Relaxed structures: Co6NiGe4

One point defect at a time was put into Co6NiGe4: Co vacancy (site 1 of 6); Co vacancy (site 5 of 6); Ge vacancy (next to 10 Co). The perfect cell has 33 atoms. Its lattice was held, and the atoms relaxed.

A neutral Co vacancy (site 1 of 6) in Co6NiGe4 (P3m1), 33-atom cell, spin-polarized, relaxed in PBEsol:
{"group": "P31m", "cell": {"a": 6.785, "c": 9.79}, "sites": [["Co", "1a", 0, 0, 0.1233], ["Co", "1a", 0, 0, 0.3755], ["Co", "1a", 0, 0, 0.6285], ["Co", "2b", "1/3", "2/3", 0.1162], ["Co", "2b", "1/3", "2/3", 0.3721], ["Co", "2b", "1/3", "2/3", 0.6263], ["Co", "2b", "1/3", "2/3", 0.8798], ["Co", "3c", 0, 0.3487, 0.7644], ["Co", "3c", 0, 0.6698, 0.4944], ["Ge", "3c", 0, 0.3143, 0.0002], ["Ge", "3c", 0, 0.3367, 0.507], ["Ge", "3c", 0, 0.6669, 0.244], ["Ge", "3c", 0, 0.6819, 0.7465], ["Ni", "3c", 0, 0.334, 0.2448]]}

A neutral Co vacancy (site 1 of 6) in Co6NiGe4 (P3m1), 33-atom cell, spin-polarized, relaxed in r2SCAN (doubtful):
{"group": "P31m", "cell": {"a": 6.859, "c": 9.948}, "sites": [["Co", "1a", 0, 0, 0.1233], ["Co", "1a", 0, 0, 0.3733], ["Co", "1a", 0, 0, 0.6296], ["Co", "2b", "1/3", "2/3", 0.1168], ["Co", "2b", "1/3", "2/3", 0.3723], ["Co", "2b", "1/3", "2/3", 0.6247], ["Co", "2b", "1/3", "2/3", 0.8779], ["Co", "3c", 0, 0.3497, 0.7698], ["Co", "3c", 0, 0.6717, 0.4923], ["Ge", "3c", 0, 0.3134, 0.0034], ["Ge", "3c", 0, 0.3386, 0.5082], ["Ge", "3c", 0, 0.6658, 0.2471], ["Ge", "3c", 0, 0.6817, 0.7388], ["Ni", "3c", 0, 0.3335, 0.2437]]}

A neutral Co vacancy (site 5 of 6) in Co6NiGe4 (P3m1), 33-atom cell, spin-polarized, relaxed in PBEsol:
{"group": "P31m", "cell": {"a": 6.785, "c": 9.79}, "sites": [["Co", "2b", "1/3", "2/3", 0.4982], ["Co", "3c", 0, 0.3261, 0.3751], ["Co", "3c", 0, 0.3335, 0.6262], ["Co", "3c", 0, 0.3351, 0.1177], ["Co", "3c", 0, 0.3361, 0.8798], ["Co", "3c", 0, 0.6685, 0.7555], ["Ge", "1a", 0, 0, 0.2511], ["Ge", "1a", 0, 0, 0.75], ["Ge", "2b", "1/3", "2/3", 0.2506], ["Ge", "2b", "1/3", "2/3", 0.7495], ["Ge", "3c", 0, 0.6685, 0.9986], ["Ge", "3c", 0, 0.697, 0.5033], ["Ni", "3c", 0, 0.6673, 0.2452]]}

A neutral Co vacancy (site 5 of 6) in Co6NiGe4 (P3m1), 33-atom cell, spin-polarized, relaxed in r2SCAN (doubtful):
{"group": "P31m", "cell": {"a": 6.859, "c": 9.948}, "sites": [["Co", "2b", "1/3", "2/3", 0.5058], ["Co", "3c", 0, 0.327, 0.3713], ["Co", "3c", 0, 0.3376, 0.1155], ["Co", "3c", 0, 0.3392, 0.624], ["Co", "3c", 0, 0.3405, 0.88], ["Co", "3c", 0, 0.6704, 0.7604], ["Ge", "1a", 0, 0, 0.2525], ["Ge", "1a", 0, 0, 0.7488], ["Ge", "2b", "1/3", "2/3", 0.2631], ["Ge", "2b", "1/3", "2/3", 0.7473], ["Ge", "3c", 0, 0.67, 0.999], ["Ge", "3c", 0, 0.6979, 0.5001], ["Ni", "3c", 0, 0.6673, 0.2392]]}

A neutral Ge vacancy (next to 10 Co) in Co6NiGe4 (P3m1), 33-atom cell, spin-polarized, relaxed in PBEsol:
{"group": "P31m", "cell": {"a": 6.785, "c": 9.79}, "sites": [["Co", "1a", 0, 0, 0.6195], ["Co", "2b", "1/3", "2/3", 0.4821], ["Co", "3c", 0, 0.3196, 0.3719], ["Co", "3c", 0, 0.3336, 0.1141], ["Co", "3c", 0, 0.3477, 0.8745], ["Co", "3c", 0, 0.3669, 0.6226], ["Co", "3c", 0, 0.7067, 0.7585], ["Ge", "1a", 0, 0, 0.2421], ["Ge", "2b", "1/3", "2/3", 0.236], ["Ge", "2b", "1/3", "2/3", 0.7422], ["Ge", "3c", 0, 0.6761, 0.9986], ["Ge", "3c", 0, 0.6937, 0.5011], ["Ni", "3c", 0, 0.6644, 0.2456]]}
